Relaxed structures: AgCd2GaSe4

In AgCd2GaSe4, a fraction x of the Ag atoms was replaced by Na. Every composition used one cell of 16 atoms with 2 of these sites, and the atoms and the lattice relaxed.

NaAgCd4Ga2Se8 (Pm), relaxed in PBEsol:
{"group": "Pm", "cell": {"a": 6.905, "b": 8.611, "c": 7.223, "beta": 90.38}, "sites": [["Ag", "1b", 0.4981, 0.5, 0.8443], ["Cd", "2c", 0.0057, 0.26, 0.6749], ["Cd", "2c", 0.5027, 0.2513, 0.3303], ["Ga", "1a", 0.5045, 0, 0.8204], ["Ga", "1b", 0.9978, 0.5, 0.1796], ["Na", "1a", 0.9973, 0, 0.1527], ["Se", "1a", 0.4042, 0, 0.1408], ["Se", "1a", 0.8512, 0, 0.7936], ["Se", "1b", 0.3493, 0.5, 0.1765], ["Se", "1b", 0.8779, 0.5, 0.8632], ["Se", "2c", 0.3875, 0.2394, 0.6792], ["Se", "2c", 0.8837, 0.2712, 0.3301]]}

NaAgCd4Ga2Se8 (Pm), relaxed in r2SCAN:
{"group": "Pm", "cell": {"a": 6.953, "b": 8.695, "c": 7.263, "beta": 90.36}, "sites": [["Ag", "1b", 0.498, 0.5, 0.8431], ["Cd", "2c", 0.005, 0.2586, 0.6753], ["Cd", "2c", 0.503, 0.2503, 0.3285], ["Ga", "1a", 0.5047, 0, 0.8203], ["Ga", "1b", 0.9986, 0.5, 0.1798], ["Na", "1a", 0.9966, 0, 0.1556], ["Se", "1a", 0.4028, 0, 0.1384], ["Se", "1a", 0.8495, 0, 0.7969], ["Se", "1b", 0.3472, 0.5, 0.1801], ["Se", "1b", 0.8822, 0.5, 0.8644], ["Se", "2c", 0.3874, 0.2354, 0.6781], ["Se", "2c", 0.8845, 0.2727, 0.3287]]}

NaCd2GaSe4 (Pmn21), relaxed in PBEsol:
{"group": "Pmn2_1", "cell": {"a": 8.848, "b": 7.203, "c": 6.922}, "sites": [["Cd", "4b", 0.2453, 0.6718, 0.5026], ["Ga", "2a", 0, 0.183, 0.5025], ["Na", "2a", 0, 0.8423, 0.9937], ["Se", "2a", 0, 0.2066, 0.8497], ["Se", "2a", 0, 0.8599, 0.4034], ["Se", "4b", 0.2263, 0.3256, 0.3826]]}

NaCd2GaSe4 (Pmn21), relaxed in r2SCAN:
{"group": "Pmn2_1", "cell": {"a": 8.9, "b": 7.246, "c": 6.957}, "sites": [["Cd", "4b", 0.2454, 0.6729, 0.5025], ["Ga", "2a", 0, 0.1825, 0.5029], ["Na", "2a", 0, 0.8407, 0.993], ["Se", "2a", 0, 0.2042, 0.8486], ["Se", "2a", 0, 0.8617, 0.4023], ["Se", "4b", 0.2252, 0.325, 0.3839]]}
